Relaxed structures: ZrNbTe4

In ZrNbTe4, one Nb atom in 4 was replaced by V, Cr or Ta. All runs used one cell of 24 atoms, in which the atoms and the lattice relaxed.

ZrNbTe4 (P-3m1), relaxed in rVV10:
{"group": "P-3m1", "cell": {"a": 3.864, "c": 13.637}, "sites": [["Nb", "1a", 0, 0, 0], ["Te", "2d", "1/3", "2/3", 0.1314], ["Te", "2d", "1/3", "2/3", 0.6378], ["Zr", "1b", 0, 0, 0.5]]}

ZrNbTe4 (P-3m1), relaxed in r2SCAN+rVV10:
{"group": "P-3m1", "cell": {"a": 3.825, "c": 13.601}, "sites": [["Nb", "1a", 0, 0, 0], ["Te", "2d", "1/3", "2/3", 0.1294], ["Te", "2d", "1/3", "2/3", 0.6359], ["Zr", "1b", 0, 0, 0.5]]}

V substituting for Nb in ZrNbTe4 (P-3m1), 1 in 4, spin-polarized, relaxed in rVV10:
{"group": "P-3m1", "cell": {"a": 7.757, "c": 13.523}, "sites": [["Nb", "3e", 0, 0.5, 0], ["Te", "2d", "1/3", "2/3", 0.1323], ["Te", "2d", "1/3", "2/3", 0.6388], ["Te", "6i", 0.164, 0.328, 0.8713], ["Te", "6i", 0.1667, 0.3333, 0.3618], ["V", "1a", 0, 0, 0], ["Zr", "1b", 0, 0, 0.5], ["Zr", "3f", 0, 0.5, 0.5]]}

V substituting for Nb in ZrNbTe4 (P-3m1), 1 in 4, spin-polarized, relaxed in r2SCAN+rVV10:
{"group": "P-3m1", "cell": {"a": 7.692, "c": 13.476}, "sites": [["Nb", "3e", 0, 0.5, 0], ["Te", "2d", "1/3", "2/3", 0.1301], ["Te", "2d", "1/3", "2/3", 0.6365], ["Te", "6i", 0.165, 0.3301, 0.8727], ["Te", "6i", 0.1667, 0.3333, 0.3637], ["V", "1a", 0, 0, 0], ["Zr", "1b", 0, 0, 0.5], ["Zr", "3f", 0, 0.5, 0.5]]}

Cr substituting for Nb in ZrNbTe4 (P-3m1), 1 in 4, spin-polarized, relaxed in rVV10:
24
Lattice="7.7848 0.0098 -0.0027 -3.8839 6.7468 0.0027 -0.0047 0.0027 13.4602" pbc="T T T"
Nb 2.018 3.525 0.015
Cr 3.789 6.593 0.015
Nb 0.139 6.666 0.047
Te 1.831 1.077 1.568
Te 5.893 1.15 1.724
Te 0.009 4.528 1.802
Te 3.881 4.493 1.869
Te 0.005 2.257 4.882
Te 3.881 2.262 4.871
Te -1.942 5.651 4.888
Te 1.927 5.65 4.894
Zr -0.004 0.03 6.746
Zr 1.941 3.397 6.746
Zr 5.817 3.395 6.719
Zr 3.884 0.006 6.769
Te 1.92 1.151 8.61
Te 5.834 1.162 8.603
Te -0.013 4.51 8.62
Te 3.899 4.512 8.597
Te 1.92 5.626 11.622
Te 3.886 2.289 11.689
Te -1.982 5.697 11.768
Te -0.014 2.142 11.923
Nb 5.673 3.471 13.444

Cr substituting for Nb in ZrNbTe4 (P-3m1), 1 in 4, spin-polarized, relaxed in r2SCAN+rVV10 (doubtful):
24
Lattice="7.7901 -0.003 0 -3.8977 6.7449 0 0 0 13.3511" pbc="T T T"
Nb 2.05 3.581 0.015
Cr 3.807 6.625 0.015
Nb 0.175 6.564 0.085
Te 1.896 1.084 1.484
Te 5.881 1.153 1.675
Te -0.01 4.459 1.753
Te 3.893 4.502 1.854
Te 0 2.248 4.877
Te 3.878 2.25 4.868
Te -1.951 5.648 4.882
Te 1.917 5.635 4.886
Zr -0.009 0.015 6.691
Zr 3.885 0.005 6.719
Zr 1.938 3.387 6.691
Zr 5.825 3.379 6.663
Te 1.92 1.139 8.505
Te 5.84 1.15 8.5
Te -0.017 4.499 8.514
Te 3.895 4.493 8.496
Te 1.926 5.638 11.528
Te 3.84 2.236 11.629
Te -1.969 5.685 11.707
Te -0.036 2.199 11.898
Nb 5.571 3.449 13.297

Ta substituting for Nb in ZrNbTe4 (P-3m1), 1 in 4, relaxed in rVV10:
{"group": "P-3m1", "cell": {"a": 7.73, "c": 13.663}, "sites": [["Nb", "3e", 0, 0.5, 0], ["Ta", "1a", 0, 0, 0], ["Te", "2d", "1/3", "2/3", 0.1313], ["Te", "2d", "1/3", "2/3", 0.6376], ["Te", "6i", 0.166, 0.332, 0.8692], ["Te", "6i", 0.1667, 0.3334, 0.3625], ["Zr", "1b", 0, 0, 0.5], ["Zr", "3f", 0, 0.5, 0.5]]}

Ta substituting for Nb in ZrNbTe4 (P-3m1), 1 in 4, relaxed in r2SCAN+rVV10:
{"group": "P-3m1", "cell": {"a": 7.652, "c": 13.608}, "sites": [["Nb", "3e", 0, 0.5, 0], ["Ta", "1a", 0, 0, 0], ["Te", "2d", "1/3", "2/3", 0.1294], ["Te", "2d", "1/3", "2/3", 0.6359], ["Te", "6i", 0.1658, 0.3316, 0.8712], ["Te", "6i", 0.1667, 0.3334, 0.3642], ["Zr", "1b", 0, 0, 0.5], ["Zr", "3f", 0, 0.5, 0.5]]}
